Crystal record: SrCoNiAs2 (I-4m2)

The starting structure is that of SrNi2As2 (I4/mmm), with 1/2 of the Ni replaced by Co in one ordered arrangement.

How was it computed?
VASP relaxed the cell in PBE, with PBE PAW potentials (Co, Ni, As, Sr_sv), a 450 eV cutoff, Gaussian smearing of 0.1 eV. A copy was also relaxed with the machine-learned potential SevenNet-l3i5.

Computing times, on virtual CPUs of a shared server
Method | k-points | One run
PBE (VASP) | 10×10×10 | 3.5 min on 4 CPUs
SevenNet-l3i5 | n/a | under 1 s on 1 CPU
One run is the wall time to compute the 5-atom cell from scratch, at fixed geometry with those k-points, plus any analysis of its bands, orbitals and charges, which differs between methods.

The density of states is a broadened average over interpolated bands, and can be 20% or more from the value at the Fermi level itself. Bulk SrCoNiAs2 was computed with parallel spins. At its relaxed geometry under PBE, one antiparallel start ends within 15 meV per magnetic atom, so the true order is left open.

Where are the atoms?
The crystal is tetragonal (I-4m2). Its primitive cell in POSCAR format:
SrCoNiAs2
1.0
0 -4.0282 0
-4.0282 0 0
2.0141 -2.0141 -5.7065
Co Ni As Sr
1 1 2 1
Direct
0.75 0.75 0.5
0.25 0.25 0.5
0.6426 0.3574 0.7147
0.3574 0.6426 0.2853
0 0 0

What does the calculation predict?
Formation energy (eV/atom): PBE gives −0.618, SevenNet-l3i5 gives −0.641
Spin moment per atom (μB): PBE gives 0.24
Volume per atom (Å³): PBE gives 18.52, SevenNet-l3i5 gives 18.24
Bulk modulus (GPa): SevenNet-l3i5 gives 55
Density of states at E_F (states/eV per atom): PBE gives 0.85

It has no band gap in PBE, and the states at the Fermi level are mainly Co d and Ni d.

What has been measured?
A sample of this composition has been made, with a cell that fits I4/mmm (Sangeetha et al., 2019).

What is known of its stability?
At 0 K, SevenNet-l3i5 finds no imaginary vibration in a supercell of 40 atoms.